Relaxed structures: Nb3IrNi2

In Nb3IrNi2, a fraction x of the Nb atoms was replaced by Ta. Every composition used one cell of 12 atoms with 6 of these sites, and the atoms and the lattice relaxed.

Nb3IrNi2 (P4/mmm), relaxed in SOGGA (VASP):
{"group": "P4/mmm", "cell": {"a": 2.765, "c": 11.235}, "sites": [["Ir", "1d", 0.5, 0.5, 0.5], ["Nb", "1a", 0, 0, 0], ["Nb", "2g", 0, 0, 0.3265], ["Ni", "2h", 0.5, 0.5, 0.1615]]}

Nb3IrNi2 (P4/mmm), relaxed in LDA (VASP):
{"group": "P4/mmm", "cell": {"a": 2.77, "c": 11.207}, "sites": [["Ir", "1d", 0.5, 0.5, 0.5], ["Nb", "1a", 0, 0, 0], ["Nb", "2g", 0, 0, 0.3253], ["Ni", "2h", 0.5, 0.5, 0.1609]]}

Nb3IrNi2 (P4/mmm), relaxed in HISS (our DFT code):
{"group": "P4/mmm", "cell": {"a": 2.766, "c": 11.372}, "sites": [["Ir", "1d", 0.5, 0.5, 0.5], ["Nb", "1a", 0, 0, 0], ["Nb", "2g", 0, 0, 0.3295], ["Ni", "2h", 0.5, 0.5, 0.1615]]}

TaNb2IrNi2 (I4/mmm), relaxed in PBEsol (our DFT code):
{"group": "I4/mmm", "cell": {"a": 3.937, "c": 22.429}, "sites": [["Ir", "4d", 0, 0.5, 0.25], ["Nb", "2a", 0, 0, 0], ["Nb", "2b", 0, 0, 0.5], ["Nb", "4e", 0, 0, 0.3374], ["Ni", "8g", 0, 0.5, 0.0812], ["Ta", "4e", 0, 0, 0.1635]]}

TaNb2IrNi2 (I4/mmm), relaxed in SOGGA (VASP):
{"group": "I4/mmm", "cell": {"a": 3.928, "c": 22.338}, "sites": [["Ir", "4d", 0, 0.5, 0.25], ["Nb", "2a", 0, 0, 0], ["Nb", "2b", 0, 0, 0.5], ["Nb", "4e", 0, 0, 0.3374], ["Ni", "8g", 0, 0.5, 0.0811], ["Ta", "4e", 0, 0, 0.1634]]}

TaNb2IrNi2 (I4/mmm), relaxed in HISS (our DFT code):
{"group": "I4/mmm", "cell": {"a": 3.933, "c": 22.558}, "sites": [["Ir", "4d", 0, 0.5, 0.25], ["Nb", "2a", 0, 0, 0], ["Nb", "2b", 0, 0, 0.5], ["Nb", "4e", 0, 0, 0.3373], ["Ni", "8g", 0, 0.5, 0.0809], ["Ta", "4e", 0, 0, 0.1659]]}

Ta2NbIrNi2 (I4mm), relaxed in PBEsol (our DFT code):
{"group": "I4mm", "cell": {"a": 3.949, "c": 22.307}, "sites": [["Ir", "4b", 0, 0.5, 0.2496], ["Nb", "2a", 0, 0, 0.4992], ["Nb", "2a", 0, 0, 0.838], ["Ni", "4b", 0, 0.5, 0.0812], ["Ni", "4b", 0, 0.5, 0.4194], ["Ta", "2a", 0, 0, 0.0009], ["Ta", "2a", 0, 0, 0.1628], ["Ta", "2a", 0, 0, 0.3361], ["Ta", "2a", 0, 0, 0.6626]]}

Ta2NbIrNi2 (I4mm), relaxed in SOGGA (VASP):
{"group": "I4mm", "cell": {"a": 3.942, "c": 22.227}, "sites": [["Ir", "4b", 0, 0.5, 0.2497], ["Nb", "2a", 0, 0, 0.4993], ["Nb", "2a", 0, 0, 0.8381], ["Ni", "4b", 0, 0.5, 0.0811], ["Ni", "4b", 0, 0.5, 0.4194], ["Ta", "2a", 0, 0, 0.0008], ["Ta", "2a", 0, 0, 0.1627], ["Ta", "2a", 0, 0, 0.3362], ["Ta", "2a", 0, 0, 0.6626]]}

Ta2NbIrNi2 (I4mm), relaxed in LDA (VASP):
{"group": "I4mm", "cell": {"a": 3.932, "c": 22.145}, "sites": [["Ir", "4b", 0, 0.5, 0.2494], ["Nb", "2a", 0, 0, 0.4987], ["Nb", "2a", 0, 0, 0.839], ["Ni", "4b", 0, 0.5, 0.0811], ["Ni", "4b", 0, 0.5, 0.4197], ["Ta", "2a", 0, 0, 0.0015], ["Ta", "2a", 0, 0, 0.1624], ["Ta", "2a", 0, 0, 0.3362], ["Ta", "2a", 0, 0, 0.6618]]}

Ta2NbIrNi2 (I4mm), relaxed in HSE06 (our DFT code):
{"group": "I4mm", "cell": {"a": 3.953, "c": 22.506}, "sites": [["Ir", "4b", 0, 0.5, 0.2496], ["Nb", "2a", 0, 0, 0.499], ["Nb", "2a", 0, 0, 0.8376], ["Ni", "4b", 0, 0.5, 0.0811], ["Ni", "4b", 0, 0.5, 0.4195], ["Ta", "2a", 0, 0, 0.0013], ["Ta", "2a", 0, 0, 0.1637], ["Ta", "2a", 0, 0, 0.3343], ["Ta", "2a", 0, 0, 0.6637]]}

Ta2NbIrNi2 (I4mm), relaxed in HISS (our DFT code):
{"group": "I4mm", "cell": {"a": 3.948, "c": 22.403}, "sites": [["Ir", "4b", 0, 0.5, 0.2496], ["Nb", "2a", 0, 0, 0.4994], ["Nb", "2a", 0, 0, 0.8378], ["Ni", "4b", 0, 0.5, 0.0808], ["Ni", "4b", 0, 0.5, 0.4198], ["Ta", "2a", 0, 0, 0.0011], ["Ta", "2a", 0, 0, 0.1632], ["Ta", "2a", 0, 0, 0.3339], ["Ta", "2a", 0, 0, 0.6642]]}

Ta5NbIr2Ni4 (I4/mmm), relaxed in PBEsol (our DFT code):
{"group": "I4/mmm", "cell": {"a": 3.952, "c": 22.271}, "sites": [["Ir", "4d", 0, 0.5, 0.25], ["Nb", "2b", 0, 0, 0.5], ["Ni", "8g", 0, 0.5, 0.0812], ["Ta", "2a", 0, 0, 0], ["Ta", "4e", 0, 0, 0.1625], ["Ta", "4e", 0, 0, 0.337]]}

Ta5NbIr2Ni4 (I4/mmm), relaxed in SOGGA (VASP):
{"group": "I4/mmm", "cell": {"a": 3.947, "c": 22.193}, "sites": [["Ir", "4d", 0, 0.5, 0.25], ["Nb", "2b", 0, 0, 0.5], ["Ni", "8g", 0, 0.5, 0.081], ["Ta", "2a", 0, 0, 0], ["Ta", "4e", 0, 0, 0.1624], ["Ta", "4e", 0, 0, 0.3371]]}

Ta5NbIr2Ni4 (I4/mmm), relaxed in HISS (our DFT code):
{"group": "I4/mmm", "cell": {"a": 3.956, "c": 22.317}, "sites": [["Ir", "4d", 0, 0.5, 0.25], ["Nb", "2b", 0, 0, 0.5], ["Ni", "8g", 0, 0.5, 0.0808], ["Ta", "2a", 0, 0, 0], ["Ta", "4e", 0, 0, 0.1632], ["Ta", "4e", 0, 0, 0.3357]]}

Ta3IrNi2 (P4/mmm), relaxed in r2SCAN (our DFT code):
{"group": "P4/mmm", "cell": {"a": 2.812, "c": 11.156}, "sites": [["Ir", "1d", 0.5, 0.5, 0.5], ["Ni", "2h", 0.5, 0.5, 0.1612], ["Ta", "1a", 0, 0, 0], ["Ta", "2g", 0, 0, 0.3257]]}

Ta3IrNi2 (P4/mmm), relaxed in PBEsol (our DFT code):
{"group": "P4/mmm", "cell": {"a": 2.798, "c": 11.111}, "sites": [["Ir", "1d", 0.5, 0.5, 0.5], ["Ni", "2h", 0.5, 0.5, 0.1612], ["Ta", "1a", 0, 0, 0], ["Ta", "2g", 0, 0, 0.3253]]}

Ta3IrNi2 (P4/mmm), relaxed in SOGGA (VASP):
{"group": "P4/mmm", "cell": {"a": 2.794, "c": 11.075}, "sites": [["Ir", "1d", 0.5, 0.5, 0.5], ["Ni", "2h", 0.5, 0.5, 0.1611], ["Ta", "1a", 0, 0, 0], ["Ta", "2g", 0, 0, 0.3252]]}

Ta3IrNi2 (P4/mmm), relaxed in HSE06 (our DFT code):
{"group": "P4/mmm", "cell": {"a": 2.81, "c": 11.15}, "sites": [["Ir", "1d", 0.5, 0.5, 0.5], ["Ni", "2h", 0.5, 0.5, 0.1605], ["Ta", "1a", 0, 0, 0], ["Ta", "2g", 0, 0, 0.3269]]}

Ta3IrNi2 (P4/mmm), relaxed in HISS (our DFT code):
{"group": "P4/mmm", "cell": {"a": 2.807, "c": 11.09}, "sites": [["Ir", "1d", 0.5, 0.5, 0.5], ["Ni", "2h", 0.5, 0.5, 0.1597], ["Ta", "1a", 0, 0, 0], ["Ta", "2g", 0, 0, 0.327]]}
